Relaxed structures: TiSi5C6

In TiSi5C6, one Ti atom in 4 was replaced by Sc, In or Sb. All runs used one cell of 48 atoms, in which the atoms and the lattice relaxed.

Sc substituting for Ti in TiSi5C6 (P3m1), 1 in 4, spin-polarized, relaxed in PBE (GPAW):
{"group": "P3m1", "cell": {"a": 6.285, "c": 15.577}, "sites": [["C", "1a", 0, 0, 0.0467], ["C", "1a", 0, 0, 0.6849], ["C", "1b", "1/3", "2/3", 0.3714], ["C", "1b", "1/3", "2/3", 0.8881], ["C", "1c", "2/3", "1/3", 0.2106], ["C", "1c", "2/3", "1/3", 0.5357], ["C", "3d", 0.0001, 0.5, 0.0485], ["C", "3d", 0.1664, 0.3329, 0.2102], ["C", "3d", 0.1672, 0.3344, 0.5341], ["C", "3d", 0.3335, 0.1667, 0.3724], ["C", "3d", 0.3446, 0.1723, 0.8879], ["C", "3d", 0.5001, 0.0001, 0.6982], ["Sc", "1a", 0, 0, 0.828], ["Si", "1a", 0, 0, 0.1697], ["Si", "1b", "1/3", "2/3", 0.0082], ["Si", "1b", "1/3", "2/3", 0.4943], ["Si", "1c", "2/3", "1/3", 0.3328], ["Si", "1c", "2/3", "1/3", 0.66], ["Si", "3d", 0.1663, 0.3326, 0.3326], ["Si", "3d", 0.1695, 0.3389, 0.6582], ["Si", "3d", 0.334, 0.167, 0.4955], ["Si", "3d", 0.3347, 0.1674, 0.0072], ["Si", "3d", 0.5001, 0.0001, 0.1706], ["Ti", "3d", 0.5004, 0.0007, 0.836]]}

In substituting for Ti in TiSi5C6 (P3m1), 1 in 4, spin-polarized, relaxed in PBE (GPAW):
{"group": "P3m1", "cell": {"a": 6.262, "c": 15.698}, "sites": [["C", "1a", 0, 0, 0.0483], ["C", "1a", 0, 0, 0.6861], ["C", "1b", "1/3", "2/3", 0.3711], ["C", "1b", "1/3", "2/3", 0.8889], ["C", "1c", "2/3", "1/3", 0.2113], ["C", "1c", "2/3", "1/3", 0.5352], ["C", "3d", 0.0006, 0.5003, 0.0503], ["C", "3d", 0.0013, 0.5006, 0.6968], ["C", "3d", 0.1664, 0.3327, 0.2109], ["C", "3d", 0.1677, 0.3354, 0.5333], ["C", "3d", 0.3336, 0.1668, 0.3723], ["C", "3d", 0.3504, 0.1752, 0.8911], ["In", "1a", 0, 0, 0.8233], ["Si", "1a", 0, 0, 0.1706], ["Si", "1b", "1/3", "2/3", 0.009], ["Si", "1b", "1/3", "2/3", 0.4928], ["Si", "1c", "2/3", "1/3", 0.3326], ["Si", "1c", "2/3", "1/3", 0.6586], ["Si", "3d", 0.0001, 0.5001, 0.1715], ["Si", "3d", 0.1664, 0.3328, 0.3324], ["Si", "3d", 0.1683, 0.3366, 0.6557], ["Si", "3d", 0.3336, 0.1668, 0.4945], ["Si", "3d", 0.3347, 0.1674, 0.0096], ["Ti", "3d", 0.0014, 0.5007, 0.834]]}

Sb substituting for Ti in TiSi5C6 (P3m1), 1 in 4, relaxed in PBE (GPAW):
{"group": "P3m1", "cell": {"a": 6.281, "c": 15.597}, "sites": [["C", "1a", 0, 0, 0.048], ["C", "1a", 0, 0, 0.6922], ["C", "1b", "1/3", "2/3", 0.3722], ["C", "1b", "1/3", "2/3", 0.8854], ["C", "1c", "2/3", "1/3", 0.2103], ["C", "1c", "2/3", "1/3", 0.5355], ["C", "3d", 0.0004, 0.5002, 0.0483], ["C", "3d", 0.0007, 0.5003, 0.6969], ["C", "3d", 0.1664, 0.3328, 0.5346], ["C", "3d", 0.1666, 0.3333, 0.2105], ["C", "3d", 0.3335, 0.1667, 0.3723], ["C", "3d", 0.3412, 0.1706, 0.8887], ["Sb", "1a", 0, 0, 0.8301], ["Si", "1a", 0, 0, 0.171], ["Si", "1b", "1/3", "2/3", 0.0062], ["Si", "1b", "1/3", "2/3", 0.4949], ["Si", "1c", "2/3", "1/3", 0.3328], ["Si", "1c", "2/3", "1/3", 0.66], ["Si", "3d", 0.0003, 0.5002, 0.1708], ["Si", "3d", 0.1666, 0.3331, 0.333], ["Si", "3d", 0.171, 0.342, 0.6569], ["Si", "3d", 0.3335, 0.1667, 0.009], ["Si", "3d", 0.3342, 0.1671, 0.4952], ["Ti", "3d", 0.5004, 0.0009, 0.8325]]}
